Relaxed structures: InGa3Al2Sb6

One point defect at a time was put into InGa3Al2Sb6: Ga vacancy (site 2 of 3); Al-on-Ga antisite (site 2 of 3). The perfect cell has 36 atoms. Its lattice was held, and the atoms relaxed.

InGa3Al2Sb6 (C2), relaxed in r2SCAN+D3(BJ):
{"group": "C2", "cell": {"a": 6.186, "b": 18.565, "c": 6.181, "beta": 90.0}, "sites": [["Al", "2b", 0, 0.1641, 0.5], ["Al", "2b", 0, 0.8336, 0.5], ["Ga", "2a", 0, 0.0006, 0], ["Ga", "2a", 0, 0.6653, 0], ["Ga", "2b", 0, 0.5029, 0.5], ["In", "2a", 0, 0.3334, 0], ["Sb", "4c", 0.24, 0.7461, 0.2593], ["Sb", "4c", 0.2419, 0.9208, 0.7394], ["Sb", "4c", 0.2497, 0.5831, 0.7548]]}

A neutral Ga vacancy (site 2 of 3) in InGa3Al2Sb6 (C2), 36-atom cell, relaxed in r2SCAN:
35
Lattice="6.2174 0 -6.211 -3.1081 -9.3363 -6.2104 -3.1081 9.3363 -6.2104" pbc="T T T"
Al 0.001 -3.104 -15.526
Al 0.001 3.066 -15.526
Sb -1.506 1.432 -14.031
Sb 1.499 4.724 -14.046
Sb 1.548 -1.548 -13.937
Ga 3.098 -3.096 -12.417
Ga -0.051 -0.078 -12.364
In -3.108 3.078 -12.421
Sb -1.663 -1.723 -10.975
Sb 1.562 7.788 -10.906
Sb 1.611 -4.612 -10.797
Sb -4.71 1.432 -10.811
Sb 1.496 1.517 -10.789
Sb -1.507 4.745 -10.823
Al -3.131 -6.151 -9.362
Al -0.009 -3.037 -9.326
Ga -3.08 -0.118 -9.35
Ga 3.109 -0.02 -9.316
Al 0.024 3.186 -9.269
Ga -0.027 9.219 -9.282
Sb -1.6 -4.592 -7.808
Sb -1.496 1.488 -7.844
Sb 4.722 1.517 -7.843
Sb 1.568 -1.539 -7.731
Sb 1.378 4.922 -7.705
Sb -1.444 7.613 -7.656
Ga -3.056 9.258 -6.268
Ga 3.12 -3.096 -6.215
Ga 0 0 -6.211
In -3.057 3.162 -6.183
In 3.058 3.162 -6.238
Sb -1.567 -1.539 -4.69
Sb -1.377 4.922 -4.717
Sb 1.497 1.488 -4.577
Al 0.01 -3.037 -3.096

A neutral Ga vacancy (site 2 of 3) in InGa3Al2Sb6 (C2), 36-atom cell, relaxed in PBEsol:
35
Lattice="6.1926 0 -6.1874 -3.0976 -9.2951 -6.1887 -3.0976 9.2951 -6.1887" pbc="T T T"
Al -0.002 3.065 -15.471
Sb -1.501 1.419 -13.983
Sb 1.505 4.701 -13.986
Sb 1.525 -1.554 -13.893
Ga 3.085 -3.079 -12.368
In -3.099 3.067 -12.377
Ga -0.064 -0.083 -12.304
Sb -1.729 -1.756 -11.001
Sb 1.568 7.741 -10.86
Sb 1.588 -4.594 -10.767
Sb -4.696 1.419 -10.771
Sb -1.497 4.719 -10.778
Sb 1.488 1.517 -10.745
Al -0.041 -3.013 -9.32
Ga -3.067 -0.129 -9.323
Ga 3.095 -0.018 -9.282
Al 3.095 6.138 -9.282
Al 0.04 3.188 -9.207
Ga -0.032 9.166 -9.242
Sb -1.602 -4.576 -7.787
Sb -1.495 1.479 -7.817
Sb 4.703 1.517 -7.819
Sb 1.548 -1.54 -7.716
Sb 1.29 4.97 -7.59
Sb -1.37 7.539 -7.564
Ga -3.035 9.212 -6.261
Ga 3.105 -3.079 -6.196
Ga -0.001 0.002 -6.188
In 3.023 3.159 -6.24
In -3.024 3.159 -6.137
Sb -1.292 4.97 -4.786
Sb -1.55 -1.54 -4.66
Sb 1.493 1.479 -4.559
Al -0.042 3.188 -3.17
Al 0.04 -3.013 -3.056

A neutral Ga vacancy (site 2 of 3) in InGa3Al2Sb6 (C2), 36-atom cell, relaxed in r2SCAN+D3(BJ):
35
Lattice="6.1859 0 -6.1804 -3.0933 -9.2827 -6.1808 -3.0933 9.2827 -6.1808" pbc="T T T"
Al -0.001 3.047 -15.452
Sb -1.499 1.419 -13.964
Sb 1.492 4.696 -13.978
Sb 1.536 -1.542 -13.868
Ga 3.082 -3.079 -12.354
In -3.094 3.059 -12.361
Ga -0.056 -0.08 -12.299
Sb -1.675 -1.731 -10.939
Sb 1.556 7.741 -10.855
Sb -4.688 1.419 -10.759
Sb -1.5 4.718 -10.771
Sb 1.6 -4.587 -10.744
Sb 1.486 1.512 -10.733
Al -0.015 -3.017 -9.285
Ga -3.066 -0.124 -9.307
Ga 3.093 -0.019 -9.271
Al 3.093 6.184 -9.271
Al 0.026 3.175 -9.215
Ga -0.028 9.159 -9.236
Sb -1.594 -4.565 -7.772
Sb -1.491 1.478 -7.809
Sb 4.7 1.512 -7.809
Sb 1.558 -1.53 -7.696
Sb 1.348 4.921 -7.643
Sb -1.419 7.551 -7.603
Ga 3.103 -3.079 -6.188
Ga 0 0.001 -6.181
In 3.036 3.147 -6.213
Ga -3.038 9.203 -6.243
In -3.036 3.147 -6.148
Sb -1.558 -1.53 -4.665
Sb -1.349 4.921 -4.718
Sb 1.491 1.478 -4.553
Al 0.014 -3.017 -3.076
Al -0.026 3.175 -3.146

A neutral Al-on-Ga antisite (site 2 of 3) in InGa3Al2Sb6 (C2), 36-atom cell, relaxed in r2SCAN:
36
Lattice="6.2174 0 -6.211 -3.1081 -9.3363 -6.2104 -3.1081 9.3363 -6.2104" pbc="T T T"
Al 0.001 -3.068 -15.526
Al 0.001 3.107 -15.526
Sb -1.503 1.479 -14.038
Sb 1.494 4.74 -14.033
Sb 1.557 -1.553 -13.946
Al -3.108 -3.091 -12.421
Ga 0.003 -0.012 -12.421
In 3.108 3.112 -12.421
Ga 3.107 9.324 -12.422
Sb -1.55 -1.548 -10.892
Sb 1.553 7.783 -10.897
Sb 1.617 -4.596 -10.81
Sb -4.712 1.479 -10.804
Sb 1.506 1.478 -10.807
Sb -1.492 4.739 -10.812
Al 0.003 -3.064 -9.312
Ga 3.109 -0.052 -9.316
Ga -3.106 -0.049 -9.312
Al 0.002 3.105 -9.321
Ga -0.002 9.288 -9.32
Sb -1.615 -4.597 -7.82
Sb -1.502 1.483 -7.826
Sb 4.712 1.478 -7.825
Sb 1.496 4.734 -7.829
Sb 1.558 -1.552 -7.732
Sb -1.557 7.788 -7.74
In 0 -6.226 -6.211
Ga -3.109 -3.086 -6.211
Ga 3.11 -3.086 -6.21
Ga 0 -0.012 -6.211
In 3.11 3.112 -6.211
Sb -1.557 -1.552 -4.689
Sb 1.503 1.483 -4.595
Sb -1.495 4.734 -4.592
Al -0.002 -3.064 -3.109
Al -0.001 3.105 -3.1

A neutral Al-on-Ga antisite (site 2 of 3) in InGa3Al2Sb6 (C2), 36-atom cell, relaxed in PBEsol:
36
Lattice="6.1926 0 -6.1874 -3.0976 -9.2951 -6.1887 -3.0976 9.2951 -6.1887" pbc="T T T"
Al -0.002 -3.052 -15.471
Al -0.002 3.092 -15.471
Sb -1.504 1.471 -13.987
Sb 1.485 4.719 -13.981
Sb 1.549 -1.545 -13.894
In 0 -6.195 -12.376
Al -3.099 -3.078 -12.377
Ga 0.001 -0.009 -12.377
In 3.094 3.1 -12.376
Ga 3.093 9.286 -12.376
Sb -1.546 -1.54 -10.853
Sb 1.545 7.75 -10.859
Sb 1.609 -4.576 -10.772
Sb -4.693 1.471 -10.767
Sb 1.501 1.47 -10.77
Sb -1.488 4.718 -10.775
Al 0.001 -3.049 -9.279
Ga -3.096 -0.05 -9.279
Ga 3.095 -0.054 -9.282
Al 0 3.089 -9.289
Ga -0.003 9.245 -9.286
Sb -1.611 -4.577 -7.79
Sb -1.501 1.476 -7.798
Sb 4.69 1.47 -7.794
Sb 1.49 4.712 -7.801
Sb 1.551 -1.544 -7.703
Sb -1.554 7.755 -7.712
In -0.001 -6.197 -6.188
Ga -3.099 -3.072 -6.189
Ga 3.097 -3.072 -6.188
Ga -0.001 -0.009 -6.188
Sb -1.553 -1.544 -4.674
Sb 1.499 1.476 -4.579
Sb -1.491 4.712 -4.575
Al -0.003 -3.049 -3.098
Al -0.002 3.089 -3.087

A neutral Al-on-Ga antisite (site 2 of 3) in InGa3Al2Sb6 (C2), 36-atom cell, relaxed in r2SCAN+D3(BJ):
36
Lattice="6.1859 0 -6.1804 -3.0933 -9.2827 -6.1808 -3.0933 9.2827 -6.1808" pbc="T T T"
Al -0.001 -3.049 -15.452
Al -0.001 3.089 -15.452
Sb -1.497 1.469 -13.972
Sb 1.484 4.714 -13.966
Sb 1.548 -1.544 -13.877
Al -3.094 -3.074 -12.361
Ga 0.002 -0.011 -12.361
In 3.091 3.094 -12.361
Ga 3.09 9.272 -12.361
Sb 1.608 -4.569 -10.757
Sb -1.543 -1.539 -10.84
Sb -4.69 1.469 -10.751
Sb 1.498 1.469 -10.754
Sb -1.485 4.713 -10.759
Sb 1.544 7.739 -10.845
Al 0.002 -3.045 -9.267
Ga -3.091 -0.05 -9.267
Ga 3.093 -0.054 -9.271
Al 0.001 3.087 -9.277
Ga -0.003 9.233 -9.275
Sb -1.608 -4.57 -7.783
Sb -1.496 1.474 -7.79
Sb 4.688 1.469 -7.787
Sb 1.488 4.708 -7.792
Sb 1.55 -1.543 -7.694
Sb -1.551 7.743 -7.702
In 0 -6.19 -6.181
Ga -3.094 -3.068 -6.181
Ga 3.094 -3.068 -6.18
Ga 0 -0.01 -6.181
In 3.094 3.094 -6.181
Sb -1.55 -1.543 -4.668
Sb 1.495 1.474 -4.572
Sb -1.488 4.708 -4.569
Al -0.002 -3.045 -3.094
Al -0.001 3.087 -3.084
